Lu2Dy2Ni2C5 (Pmm2)

The starting structure is that of Lu4Ni2C5 (Pmm2), with the Lu on one of its sites replaced by Dy.

Method
VASP relaxed the atoms and the lattice in PBE, with PBE PAW potentials (C, Ni_pv, Dy_3, Lu_3), a 520 eV cutoff, Gaussian smearing of 0.1 eV and 8×2×7 k-points along the computed cell's own vectors. The spins are collinear and spin–orbit coupling is left out, so no moment has an orbital part. An atom's moment is the part within a sphere round it, so the atoms' moments needn't add up to the cell's.

Computing times, on virtual CPUs of a shared Intel Xeon server
Method | k-points | Work | Runs | Total CPU time
PBE (VASP) | 8×2×7 | 1 cell of 11 atoms, relaxed | 7 | 4.1 h
A total includes any relaxation, mostly from another method's geometry, and further runs for band edges, spin states, other properties or references, whose cells and meshes can differ.

The 4f electrons of Dy are frozen in the core, as in Dy³⁺, so no computed moment includes theirs. By Hund's rules the free ion has 10 μB, from spin and orbit together, and a crystal's field can lower that. The PBE formation energy is against the pure elements, each relaxed by the same method, and has no fitted corrections. In a test on known compounds, such values lay typically 0.05 eV per atom from measured enthalpies, and over 0.18 in one case of ten. It doesn't show whether the crystal is stable against other compounds.

Structure
The crystal is orthorhombic, Pmm2 (No. 25), with a = 3.584 Å, b = 11.497 Å, c = 3.669 Å. These and the sites are of the conventional cell, and the computed one has 11 atoms.

Element | Site | Position | Spin moment in PBE, without the 4f electrons of Dy (μB)
C | 2g | 0, 0.2303, 0.9993 | 0.00
C | 2g | 0, 0.3349, 0.8054 | 0.00
C | 1c | 1/2, 0, 0.5048 | 0.00
Ni | 2g | 0, 0.3868, 0.3038 | 0.00
Dy | 2h | 1/2, 0.2045, 0.4944 | 0.00
Lu | 1d | 1/2, 1/2, 0.7911 | 0.00
Lu | 1a | 0, 0, 0.9968 | 0.00

Results
Property | Method and value
Net spin moment of the 11-atom cell, without the 4f electrons of Dy | PBE gives 0.00 μB
Formation energy | PBE gives −0.384 eV/atom
Volume | PBE gives 13.74 Å³ per atom

In PBE the state given has no atom with a moment of 0.1 μB or more, and no gap or one of under 0.1 eV. Its spins started with sizes of 1.5 μB on Ni. The crystal was first relaxed from a start with parallel spins, and two other patterns of signs were then tried at that geometry. Both ended with much the same moments as the first. An order that wasn't tried may lie lower. The relaxation kept the symmetry of the atoms and their starting spins. Any distortions of under 0.02 Å were then averaged out.